Relaxed structures: GeSc2Te4

One point defect at a time was put into GeSc2Te4: Sc vacancy (site 1 of 2); Ge-on-Sc antisite (site 2 of 2). The perfect cell has 35 atoms. Its lattice was held, and the atoms relaxed.

A neutral Sc vacancy (site 1 of 2) in GeSc2Te4 (I-4m2), 35-atom cell, relaxed in r2SCAN (VASP):
{"group": "I-4", "cell": {"a": 13.218, "c": 11.711}, "sites": [["Ge", "2a", 0, 0, 0], ["Ge", "8g", 0.0945, 0.7066, 0.4981], ["Sc", "2c", 0, 0.5, 0.25], ["Sc", "8g", 0.0993, 0.1992, 0.7479], ["Sc", "8g", 0.1015, 0.6996, 0.9979], ["Te", "4e", 0, 0, 0.2432], ["Te", "4f", 0, 0.5, 0.0015], ["Te", "8g", 0.0951, 0.7021, 0.2465], ["Te", "8g", 0.1002, 0.7019, 0.7512], ["Te", "8g", 0.1003, 0.1994, 0.9969], ["Te", "8g", 0.1017, 0.2019, 0.5014]]}

A neutral Sc vacancy (site 1 of 2) in GeSc2Te4 (I-4m2), 35-atom cell, relaxed in PBE (VASP):
{"group": "I-4", "cell": {"a": 13.247, "c": 11.733}, "sites": [["Ge", "2a", 0, 0, 0], ["Ge", "8g", 0.096, 0.7063, 0.4991], ["Sc", "2c", 0, 0.5, 0.25], ["Sc", "8g", 0.0984, 0.1972, 0.7479], ["Sc", "8g", 0.101, 0.6998, 0.9973], ["Te", "4e", 0, 0, 0.2503], ["Te", "4f", 0, 0.5, 0.001], ["Te", "8g", 0.0934, 0.7028, 0.2459], ["Te", "8g", 0.1004, 0.7023, 0.7512], ["Te", "8g", 0.1009, 0.2, 0.9974], ["Te", "8g", 0.1023, 0.2032, 0.5011]]}

A neutral Ge-on-Sc antisite (site 2 of 2) in GeSc2Te4 (I-4m2), 35-atom cell, relaxed in r2SCAN (VASP):
{"group": "I-4", "cell": {"a": 13.218, "c": 11.711}, "sites": [["Ge", "2a", 0, 0, 0], ["Ge", "2c", 0, 0.5, 0.25], ["Ge", "8g", 0.0982, 0.698, 0.483], ["Sc", "2b", 0, 0, 0.5], ["Sc", "8g", 0.0973, 0.2018, 0.7496], ["Sc", "8g", 0.1002, 0.7002, 0.9963], ["Te", "4e", 0, 0, 0.2535], ["Te", "4f", 0, 0.5, 0.0005], ["Te", "8g", 0.0992, 0.2002, 0.9989], ["Te", "8g", 0.1004, 0.1994, 0.5008], ["Te", "8g", 0.1006, 0.699, 0.7537], ["Te", "8g", 0.1023, 0.7018, 0.244]]}

A neutral Ge-on-Sc antisite (site 2 of 2) in GeSc2Te4 (I-4m2), 35-atom cell, relaxed in PBE (VASP):
{"group": "I-4", "cell": {"a": 13.247, "c": 11.733}, "sites": [["Ge", "2a", 0, 0, 0], ["Ge", "2c", 0, 0.5, 0.25], ["Ge", "8g", 0.0984, 0.6983, 0.4864], ["Sc", "2b", 0, 0, 0.5], ["Sc", "8g", 0.0976, 0.2013, 0.7496], ["Sc", "8g", 0.1002, 0.7003, 0.9962], ["Te", "4e", 0, 0, 0.2539], ["Te", "4f", 0, 0.5, 0.5012], ["Te", "8g", 0.0991, 0.2003, 0.9995], ["Te", "8g", 0.1003, 0.1994, 0.5004], ["Te", "8g", 0.1005, 0.6991, 0.7527], ["Te", "8g", 0.1033, 0.7021, 0.2428]]}
